SrMn3O4 (P4/mmm)

SrMn3O4 was modelled from SrCu3O4 (P4/mmm) by replacing Cu by Mn.

r2SCAN: meta-GGA DFT (VASP), gave the structure
PBEsol: plane-wave DFT (VASP), relaxed for itself
MACE-MPA-0: machine-learned potential, relaxed for itself

Computing times, on virtual CPUs of a shared Intel Xeon server
Method | k-points | One run
r2SCAN (VASP) | 7×7×11 | not given
PBEsol (VASP) | 7×7×11 | not given
MACE-MPA-0 | n/a | under 1 s on 1 CPU
PBEsol+DMFT (w2dynamics) | 12×8×8 | 19 min on 8 CPUs
One run is the wall time to compute the 8-atom cell from scratch, at fixed geometry with those k-points, plus any analysis of its bands, orbitals and charges, which differs between methods. DMFT's k-points and times are for primitive cells, which can have fewer atoms, and one run covers its bands and all the iterations of its loop.

A machine-learned potential finds that this structure, once disturbed, distorts and gains at least 118 meV per atom. In a related crystal, the spin moment per atom still moved on a denser k-mesh. r2SCAN tends to overstate a metal's moments. r2SCAN often misses the gap of magnetic compounds like this one. The formation energy's elemental references include antiferromagnetic fcc Mn. The spins were started parallel, and another order may lie lower.

Formation energy (eV/atom): r2SCAN gives −2.060, PBEsol gives −1.693
Spin moment per atom (μB): r2SCAN gives 1.44, PBEsol gives 1.27
Volume per atom (Å³): r2SCAN gives 13.70, PBEsol gives 12.95, MACE-MPA-0 gives 15.40
Bulk modulus (GPa): MACE-MPA-0 gives 75

It has no band gap in r2SCAN, and the states at the Fermi level are mainly Mn d. The hybrid HSE06 in the program VASP has no result, as it failed a test of convergence. Dynamical mean-field theory (PBEsol+DMFT in w2dynamics; U = 6.8 eV and J = 0.76 eV on Mn d; a static U of 8 eV on O p) describes the paramagnet at 600 K. Such results depend on U and J, and a gap is typically 0.6 eV off. The paramagnet is an insulator, whose gap is set by a wide band with few states. It has a gap of about 0.8 eV and unscreened d moments of up to 4.7 μB.

At 0 K, MACE-MPA-0 finds it unstable, with imaginary vibration at the zone centre (down to 53i cm⁻¹).

The crystal is tetragonal (P4/mmm). Its primitive cell in POSCAR format:
SrMn3O4
1.0
5.6334 0 0
0 5.6334 0
0 0 3.4527
O Mn Sr
4 3 1
Direct
0.2569 0.2569 0.5
0.7431 0.7431 0.5
0.7431 0.2569 0.5
0.2569 0.7431 0.5
0.5 0.5 0.5
0 0.5 0.5
0.5 0 0.5
0 0 0